Relaxed structures: ZrSbSe

In ZrSbSe, every Sb atom was replaced by As or Bi. Each began in the structure of ZrSbSe, and the atoms and the lattice relaxed within its symmetry.

ZrSbSe (Immm), relaxed in optB88-vdW (VASP):
{"group": "Immm", "cell": {"a": 3.818, "b": 5.695, "c": 13.115}, "sites": [["Sb", "4g", 0, 0.2434, 0], ["Se", "4j", 0, 0.5, 0.2909], ["Zr", "4i", 0, 0, 0.3595]]}

ZrSbSe (Immm), relaxed in r2SCAN+SOC (our DFT code):
{"group": "Immm", "cell": {"a": 3.819, "b": 5.653, "c": 13.108}, "sites": [["Sb", "4g", 0, 0.243, 0], ["Se", "4j", 0, 0.5, 0.2893], ["Zr", "4i", 0, 0, 0.3596]]}

ZrSbSe (Immm), relaxed in MS-PBEl (VASP):
{"group": "Immm", "cell": {"a": 3.792, "b": 5.655, "c": 13.086}, "sites": [["Sb", "4g", 0, 0.2434, 0], ["Se", "4j", 0, 0.5, 0.2913], ["Zr", "4i", 0, 0, 0.3597]]}

ZrSbSe (Immm), relaxed in HSE06 (our DFT code):
{"group": "Immm", "cell": {"a": 3.776, "b": 5.622, "c": 13.06}, "sites": [["Sb", "4g", 0, 0.2417, 0], ["Se", "4j", 0, 0.5, 0.2905], ["Zr", "4i", 0, 0, 0.3596]]}

ZrSbSe (Immm), relaxed in LDA (CP2K):
{"group": "Immm", "cell": {"a": 3.741, "b": 5.573, "c": 12.824}, "sites": [["Sb", "4g", 0, 0.2431, 0], ["Se", "4j", 0, 0.5, 0.292], ["Zr", "4i", 0, 0, 0.3595]]}

ZrAsSe (Immm), relaxed in PBEsol (our DFT code):
{"group": "Immm", "cell": {"a": 3.615, "b": 5.204, "c": 12.672}, "sites": [["As", "4g", 0, 0.2384, 0], ["Se", "4j", 0, 0.5, 0.2924], ["Zr", "4i", 0, 0, 0.3682]]}

ZrAsSe (Immm), relaxed in optB88-vdW (VASP):
{"group": "Immm", "cell": {"a": 3.683, "b": 5.285, "c": 12.87}, "sites": [["As", "4g", 0, 0.2395, 0], ["Se", "4j", 0, 0.5, 0.291], ["Zr", "4i", 0, 0, 0.3681]]}

ZrAsSe (Immm), relaxed in r2SCAN+SOC (our DFT code):
{"group": "Immm", "cell": {"a": 3.686, "b": 5.233, "c": 12.849}, "sites": [["As", "4g", 0, 0.2381, 0], ["Se", "4j", 0, 0.5, 0.2894], ["Zr", "4i", 0, 0, 0.3682]]}

ZrAsSe (Immm), relaxed in MS-PBEl (VASP):
{"group": "Immm", "cell": {"a": 3.664, "b": 5.237, "c": 12.869}, "sites": [["As", "4g", 0, 0.2383, 0], ["Se", "4j", 0, 0.5, 0.2905], ["Zr", "4i", 0, 0, 0.3685]]}

ZrAsSe (Immm), relaxed in HSE06 (our DFT code):
{"group": "Immm", "cell": {"a": 3.648, "b": 5.209, "c": 12.8}, "sites": [["As", "4g", 0, 0.2361, 0], ["Se", "4j", 0, 0.5, 0.2902], ["Zr", "4i", 0, 0, 0.3681]]}

ZrAsSe (Immm), relaxed in LDA (CP2K):
{"group": "Immm", "cell": {"a": 3.599, "b": 5.176, "c": 12.573}, "sites": [["As", "4g", 0, 0.2393, 0], ["Se", "4j", 0, 0.5, 0.2925], ["Zr", "4i", 0, 0, 0.3682]]}

ZrBiSe (Immm), unstable to distortion according to a learned potential, relaxed in PBEsol (our DFT code):
{"group": "Immm", "cell": {"a": 3.8, "b": 5.821, "c": 13.041}, "sites": [["Bi", "4g", 0, 0.2456, 0], ["Se", "4j", 0, 0.5, 0.2926], ["Zr", "4i", 0, 0, 0.3547]]}

ZrBiSe (Immm), unstable to distortion according to a learned potential, relaxed in optB88-vdW (VASP):
{"group": "Immm", "cell": {"a": 3.861, "b": 5.913, "c": 13.271}, "sites": [["Bi", "4g", 0, 0.2463, 0], ["Se", "4j", 0, 0.5, 0.2909], ["Zr", "4i", 0, 0, 0.3547]]}

ZrBiSe (Immm), unstable to distortion according to a learned potential, relaxed in r2SCAN+SOC (our DFT code):
{"group": "Immm", "cell": {"a": 3.869, "b": 5.885, "c": 13.192}, "sites": [["Bi", "4g", 0, 0.2461, 0], ["Se", "4j", 0, 0.5, 0.2892], ["Zr", "4i", 0, 0, 0.3553]]}

ZrBiSe (Immm), unstable to distortion according to a learned potential, relaxed in MS-PBEl (VASP):
{"group": "Immm", "cell": {"a": 3.834, "b": 5.877, "c": 13.263}, "sites": [["Bi", "4g", 0, 0.2467, 0], ["Se", "4j", 0, 0.5, 0.2907], ["Zr", "4i", 0, 0, 0.3552]]}

ZrBiSe (Immm), unstable to distortion according to a learned potential, relaxed in HSE06 (our DFT code):
{"group": "Immm", "cell": {"a": 3.827, "b": 5.831, "c": 13.21}, "sites": [["Bi", "4g", 0, 0.2447, 0], ["Se", "4j", 0, 0.5, 0.29], ["Zr", "4i", 0, 0, 0.3554]]}

ZrBiSe (Immm), unstable to distortion according to a learned potential, relaxed in LDA (CP2K):
{"group": "Immm", "cell": {"a": 3.783, "b": 5.773, "c": 12.976}, "sites": [["Bi", "4g", 0, 0.2455, 0], ["Se", "4j", 0, 0.5, 0.2916], ["Zr", "4i", 0, 0, 0.3552]]}

ZrBiSe (Immm), held on the lattice of ZrSbSe, relaxed in r2SCAN (our DFT code):
{"group": "Immm", "cell": {"a": 3.818, "b": 5.65, "c": 13.122}, "sites": [["Bi", "4g", 0, 0.2447, 0], ["Se", "4j", 0, 0.5, 0.2912], ["Zr", "4i", 0, 0, 0.3552]]}

ZrBiSe (Immm), held on the lattice of ZrSbSe, relaxed in PBEsol (our DFT code):
{"group": "Immm", "cell": {"a": 3.752, "b": 5.609, "c": 12.891}, "sites": [["Bi", "4g", 0, 0.2443, 0], ["Se", "4j", 0, 0.5, 0.2945], ["Zr", "4i", 0, 0, 0.3548]]}

ZrBiSe (Immm), held on the lattice of ZrSbSe, relaxed in optB88-vdW (VASP):
{"group": "Immm", "cell": {"a": 3.818, "b": 5.695, "c": 13.115}, "sites": [["Bi", "4g", 0, 0.2447, 0], ["Se", "4j", 0, 0.5, 0.2928], ["Zr", "4i", 0, 0, 0.3549]]}

ZrBiSe (Immm), held on the lattice of ZrSbSe, relaxed in r2SCAN+SOC (our DFT code):
{"group": "Immm", "cell": {"a": 3.819, "b": 5.653, "c": 13.108}, "sites": [["Bi", "4g", 0, 0.2447, 0], ["Se", "4j", 0, 0.5, 0.2911], ["Zr", "4i", 0, 0, 0.3554]]}

ZrBiSe (Immm), held on the lattice of ZrSbSe, relaxed in MS-PBEl (VASP):
{"group": "Immm", "cell": {"a": 3.792, "b": 5.655, "c": 13.086}, "sites": [["Bi", "4g", 0, 0.2447, 0], ["Se", "4j", 0, 0.5, 0.2928], ["Zr", "4i", 0, 0, 0.3554]]}

ZrBiSe (Immm), held on the lattice of ZrSbSe, relaxed in HSE06 (our DFT code):
{"group": "Immm", "cell": {"a": 3.776, "b": 5.622, "c": 13.06}, "sites": [["Bi", "4g", 0, 0.2437, 0], ["Se", "4j", 0, 0.5, 0.2921], ["Zr", "4i", 0, 0, 0.3555]]}

ZrBiSe (Immm), held on the lattice of ZrSbSe, relaxed in LDA (CP2K):
{"group": "Immm", "cell": {"a": 3.741, "b": 5.573, "c": 12.823}, "sites": [["Bi", "4g", 0, 0.2441, 0], ["Se", "4j", 0, 0.5, 0.2934], ["Zr", "4i", 0, 0, 0.3553]]}
